Computed properties of NaScZr2O6 (P4/mmm)

NaScZr2O6 was built from NaInZr2O6 (P4/mmm; itself made from SrHfO3 by substitution) by replacing In by Sc.

VASP relaxed the cell in PBEsol, with PBE PAW potentials (O, Na_pv, Sc_sv, Zr_sv), a 520 eV cutoff, Gaussian smearing of 0.1 eV. A copy was also relaxed with the machine-learned potential MACE-MPA-0.

Computing times, on virtual CPUs of a shared server
Method | k-points | One run
PBEsol (VASP) | 7×7×4 | 2.3 min on 1 CPU
MACE-MPA-0 | n/a | under 1 s on 1 CPU
One run is the wall time to compute the 10-atom cell from scratch, at fixed geometry with those k-points, plus any analysis of its bands, orbitals and charges, which differs between methods.

A machine-learned potential finds that this structure, once disturbed, distorts and gains at least 331 meV per atom.

The crystal is tetragonal (P4/mmm). Its primitive cell in POSCAR format:
NaScZr2O6
1.0
4.0052 0 0
0 4.0052 0
0 0 8.2128
O Na Zr Sc
6 1 2 1
Direct
0.5 0 0.8013
0 0.5 0.8013
0 0 0
0.5 0 0.1987
0 0.5 0.1987
0 0 0.5
0.5 0.5 0.5
0 0 0.7538
0 0 0.2462
0.5 0.5 0

At 0 K, MACE-MPA-0 finds it unstable, with imaginary vibration at the zone centre (down to 315i cm⁻¹).

Property | PBEsol | MACE-MPA-0
Band gap (eV) | 1.72 | n/a
Formation energy (eV/atom) | −2.916 | −2.903
Volume per atom (Å³) | 13.17 | 13.83

In PBEsol the gap is indirect; the valence edge is mainly O p; the conduction edge is mainly Sc d.